Relaxed structures: CuSnO2

In CuSnO2, one Cu atom in 8 was replaced by Li, Sb or Au. All runs used one cell of 32 atoms, in which the atoms and the lattice relaxed.

Li substituting for Cu in CuSnO2 (P4mm), 1 in 8, relaxed in PBE+D3(BJ) (VASP):
{"group": "I4mm", "cell": {"a": 10.965, "c": 7.839}, "sites": [["Cu", "2a", 0, 0, 0.9166], ["Cu", "4b", 0, 0.5, 0.4354], ["Cu", "8c", 0.2493, 0.2493, 0.437], ["Li", "2a", 0, 0, 0.4179], ["O", "8c", 0.1262, 0.1262, 0.9641], ["O", "8c", 0.1268, 0.1268, 0.4839], ["O", "16e", 0.1241, 0.3753, 0.9751], ["Sn", "8d", 0, 0.246, 0.6204], ["Sn", "8d", 0, 0.2477, 0.118]]}

Sb substituting for Cu in CuSnO2 (P4mm), 1 in 8, relaxed in PBE+D3(BJ) (VASP):
{"group": "I4mm", "cell": {"a": 10.865, "c": 8.567}, "sites": [["Cu", "2a", 0, 0, 0.3359], ["Cu", "4b", 0, 0.5, 0.3093], ["Cu", "8c", 0.2471, 0.2471, 0.8142], ["O", "8c", 0.1213, 0.1213, 0.7553], ["O", "8c", 0.1264, 0.1264, 0.2909], ["O", "16e", 0.1248, 0.3746, 0.7704], ["Sb", "2a", 0, 0, 0.8759], ["Sn", "8d", 0, 0.2443, 0.1458], ["Sn", "8d", 0, 0.2567, 0.6204]]}

Au substituting for Cu in CuSnO2 (P4mm), 1 in 8, relaxed in PBE+D3(BJ) (VASP):
{"group": "I4mm", "cell": {"a": 10.99, "c": 8.186}, "sites": [["Au", "2a", 0, 0, 0.8073], ["Cu", "2a", 0, 0, 0.3263], ["Cu", "4b", 0, 0.5, 0.318], ["Cu", "8c", 0.2485, 0.2485, 0.3204], ["O", "8c", 0.1244, 0.1244, 0.2841], ["O", "8c", 0.1304, 0.1304, 0.7625], ["O", "16e", 0.1235, 0.374, 0.2773], ["Sn", "8d", 0, 0.2468, 0.1363], ["Sn", "8d", 0, 0.2609, 0.6246]]}
